Relaxed structures: FeBC

Films of FeBC with (10-10) faces were cut to different thicknesses. Each has the bulk's composition, and bare surfaces. The in-plane lattice was held at the bulk's, and all atoms relaxed.

The (10-10) surface of FeBC (P63mc), 4.7 Å film, spin-polarized, relaxed in PBE (GPAW):
12
Lattice="2.7239 0 0 0 7.5216 0 0 0 16.1452" pbc="T T F"
C 1.362 0.258 6.534
B 1.362 3.491 6.51
C 0 4.018 6.532
B 0 7.251 6.514
Fe 0 1.893 6.904
Fe 1.362 5.653 6.909
Fe 1.362 1.892 9.237
Fe 0 5.654 9.241
C 0 0.257 9.613
B 0 3.491 9.631
C 1.362 4.018 9.611
B 1.362 7.252 9.635

The (10-10) surface of FeBC (P63mc), 7.1 Å film, spin-polarized, relaxed in PBE (GPAW):
18
Lattice="2.7239 0 0 0 7.5216 0 0 0 18.5041" pbc="T T F"
B 1.362 3.431 6.15
C 0 3.959 6.52
Fe 0 1.781 6.575
C 1.362 0.285 7.207
Fe 1.362 5.641 7.301
B 0 7.467 7.931
B 0 3.752 8.173
Fe 1.362 1.78 8.858
C 1.362 3.871 8.947
C 0 0.111 9.557
Fe 0 5.541 9.647
B 1.362 7.513 10.331
B 1.362 3.706 10.573
Fe 0 1.88 11.203
C 0 4.046 11.297
Fe 1.362 5.542 11.929
C 1.362 0.198 11.984
B 0 7.192 12.354

The (10-10) surface of FeBC (P63mc), 9.4 Å film, spin-polarized, relaxed in PBE (GPAW):
24
Lattice="2.7239 0 0 0 7.5216 0 0 0 20.8631" pbc="T T F"
B 1.362 3.416 6.115
C 0 3.942 6.478
Fe 0 1.765 6.563
C 1.362 0.274 7.219
Fe 1.362 5.656 7.296
B 0 7.48 7.962
B 0 3.763 8.128
Fe 1.362 1.776 8.863
C 1.362 3.88 8.898
C 0 0.115 9.585
Fe 0 5.582 9.626
B 1.362 7.481 10.382
B 1.362 3.72 10.481
Fe 0 1.821 11.237
C 0 3.876 11.278
C 1.362 0.119 11.965
Fe 1.362 5.537 12
B 0 0.003 12.735
B 0 3.719 12.901
Fe 1.362 1.895 13.567
C 1.362 4.035 13.644
Fe 0 5.526 14.3
C 0 0.181 14.385
B 1.362 7.177 14.748
